Relaxed structures: MgZn3O4

A uniaxial stress strained MgZn3O4 along [1-100]. Positive strain is tensile. Indices refer to the conventional cell of the ordered crystal (R3m). On the cubic axes of the simpler crystal in which Mg and Zn aren't told apart, [1-100] is of the type <211>. The atoms and the rest of the lattice relaxed, so that the only stress is the imposed one.

MgZn3O4 (R3m), +1% uniaxial strain along [1-100], relaxed in PBEsol (VASP):
{"group": "Cm", "cell": {"a": 5.649, "b": 3.212, "c": 10.626, "beta": 99.65}, "sites": [["Mg", "2a", 0.2498, 0, 0.7476], ["O", "2a", 0.062, 0, 0.1881], ["O", "2a", 0.0625, 0.5, 0.6893], ["O", "2a", 0.3117, 0, 0.9363], ["O", "2a", 0.312, 0.5, 0.4383], ["Zn", "2a", 0.0007, 0, 0.9997], ["Zn", "2a", 0.0008, 0.5, 0.5009], ["Zn", "2a", 0.2505, 0.5, 0.2497]]}

MgZn3O4 (R3m), +2% uniaxial strain along [1-100], relaxed in PBEsol (VASP):
{"group": "Cm", "cell": {"a": 5.705, "b": 3.196, "c": 10.59, "beta": 99.27}, "sites": [["Mg", "2a", 0.2503, 0, 0.7473], ["O", "2a", 0.0615, 0, 0.1884], ["O", "2a", 0.062, 0.5, 0.6895], ["O", "2a", 0.3113, 0, 0.9367], ["O", "2a", 0.3114, 0.5, 0.4386], ["Zn", "2a", 0.0012, 0.5, 0.5006], ["Zn", "2a", 0.0013, 0, 0.9995], ["Zn", "2a", 0.251, 0.5, 0.2494]]}

MgZn3O4 (R3m), +3% uniaxial strain along [1-100], relaxed in PBEsol (VASP):
{"group": "Cm", "cell": {"a": 5.762, "b": 3.181, "c": 10.554, "beta": 98.94}, "sites": [["Mg", "2a", 0.2506, 0, 0.7471], ["O", "2a", 0.061, 0, 0.1888], ["O", "2a", 0.0614, 0.5, 0.6897], ["O", "2a", 0.3108, 0.5, 0.4389], ["O", "2a", 0.3109, 0, 0.937], ["Zn", "2a", 0.0016, 0.5, 0.5003], ["Zn", "2a", 0.002, 0, 0.9992], ["Zn", "2a", 0.2516, 0.5, 0.2491]]}

MgZn3O4 (R3m), +3% uniaxial strain along [1-100], other dimensions held, relaxed in PBEsol (VASP):
{"group": "Cm", "cell": {"a": 5.761, "b": 3.229, "c": 10.672, "beta": 100.37}, "sites": [["Mg", "2a", 0.251, 0, 0.7471], ["O", "2a", 0.0609, 0, 0.1888], ["O", "2a", 0.0615, 0.5, 0.6895], ["O", "2a", 0.3103, 0.5, 0.4388], ["O", "2a", 0.3107, 0, 0.9371], ["Zn", "2a", 0.0015, 0.5, 0.5002], ["Zn", "2a", 0.0022, 0, 0.9994], ["Zn", "2a", 0.2519, 0.5, 0.2491]]}
